Relaxed structures: In3As2Sb

In In3As2Sb, every In atom was replaced by Al or Ga. Each began in the structure of In3As2Sb, and the atoms and the lattice relaxed within its symmetry.

In3As2Sb (P3m1), relaxed in r2SCAN (our DFT code):
{"group": "P3m1", "cell": {"a": 4.426, "c": 10.856}, "sites": [["As", "1b", "1/3", "2/3", 0.3393], ["As", "1c", "2/3", "1/3", 0.6598], ["In", "1a", 0, 0, 0.2625], ["In", "1b", "1/3", "2/3", 0.5836], ["In", "1c", "2/3", "1/3", 0.9031], ["Sb", "1a", 0, 0, 0.0017]]}

In3As2Sb (P3m1), relaxed in r2SCAN-L (VASP):
{"group": "P3m1", "cell": {"a": 4.441, "c": 10.882}, "sites": [["As", "1b", "1/3", "2/3", 0.3392], ["As", "1c", "2/3", "1/3", 0.6597], ["In", "1a", 0, 0, 0.2626], ["In", "1b", "1/3", "2/3", 0.5837], ["In", "1c", "2/3", "1/3", 0.9032], ["Sb", "1a", 0, 0, 0.0017]]}

In3As2Sb (P3m1), relaxed in LDA (CP2K):
{"group": "P3m1", "cell": {"a": 4.375, "c": 10.726}, "sites": [["As", "1b", "1/3", "2/3", 0.3389], ["As", "1c", "2/3", "1/3", 0.6599], ["In", "1a", 0, 0, 0.2623], ["In", "1b", "1/3", "2/3", 0.5837], ["In", "1c", "2/3", "1/3", 0.9035], ["Sb", "1a", 0, 0, 0.0017]]}

Al3As2Sb (P3m1), relaxed in r2SCAN-L (VASP):
{"group": "P3m1", "cell": {"a": 4.128, "c": 10.127}, "sites": [["Al", "1a", 0, 0, 0.2639], ["Al", "1b", "1/3", "2/3", 0.5834], ["Al", "1c", "2/3", "1/3", 0.9017], ["As", "1b", "1/3", "2/3", 0.3401], ["As", "1c", "2/3", "1/3", 0.6589], ["Sb", "1a", 0, 0, 0.0019]]}

Ga3As2Sb (P3m1), relaxed in r2SCAN (our DFT code):
{"group": "P3m1", "cell": {"a": 4.121, "c": 10.104}, "sites": [["As", "1b", "1/3", "2/3", 0.34], ["As", "1c", "2/3", "1/3", 0.6604], ["Ga", "1a", 0, 0, 0.2627], ["Ga", "1b", "1/3", "2/3", 0.5836], ["Ga", "1c", "2/3", "1/3", 0.9028], ["Sb", "1a", 0, 0, 0.0005]]}

Ga3As2Sb (P3m1), relaxed in r2SCAN-L (VASP):
{"group": "P3m1", "cell": {"a": 4.13, "c": 10.106}, "sites": [["As", "1b", "1/3", "2/3", 0.3395], ["As", "1c", "2/3", "1/3", 0.6603], ["Ga", "1a", 0, 0, 0.2628], ["Ga", "1b", "1/3", "2/3", 0.583], ["Ga", "1c", "2/3", "1/3", 0.9036], ["Sb", "1a", 0, 0, 0.0007]]}

Ga3As2Sb (P3m1), held on the lattice of In3As2Sb, relaxed in r2SCAN (our DFT code):
{"group": "P3m1", "cell": {"a": 4.427, "c": 10.858}, "sites": [["As", "1b", "1/3", "2/3", 0.3414], ["As", "1c", "2/3", "1/3", 0.6626], ["Ga", "1a", 0, 0, 0.2621], ["Ga", "1b", "1/3", "2/3", 0.5834], ["Ga", "1c", "2/3", "1/3", 0.9035], ["Sb", "1a", 0, 0, 0.9969]]}

Ga3As2Sb (P3m1), held on the lattice of In3As2Sb, relaxed in r2SCAN-L (VASP):
{"group": "P3m1", "cell": {"a": 4.441, "c": 10.884}, "sites": [["As", "1b", "1/3", "2/3", 0.3413], ["As", "1c", "2/3", "1/3", 0.6624], ["Ga", "1a", 0, 0, 0.2624], ["Ga", "1b", "1/3", "2/3", 0.5837], ["Ga", "1c", "2/3", "1/3", 0.9035], ["Sb", "1a", 0, 0, 0.9966]]}

Ga3As2Sb (P3m1), held on the lattice of In3As2Sb, relaxed in LDA (CP2K):
{"group": "P3m1", "cell": {"a": 4.376, "c": 10.723}, "sites": [["As", "1b", "1/3", "2/3", 0.3409], ["As", "1c", "2/3", "1/3", 0.6623], ["Ga", "1a", 0, 0, 0.2624], ["Ga", "1b", "1/3", "2/3", 0.5836], ["Ga", "1c", "2/3", "1/3", 0.9033], ["Sb", "1a", 0, 0, 0.9974]]}
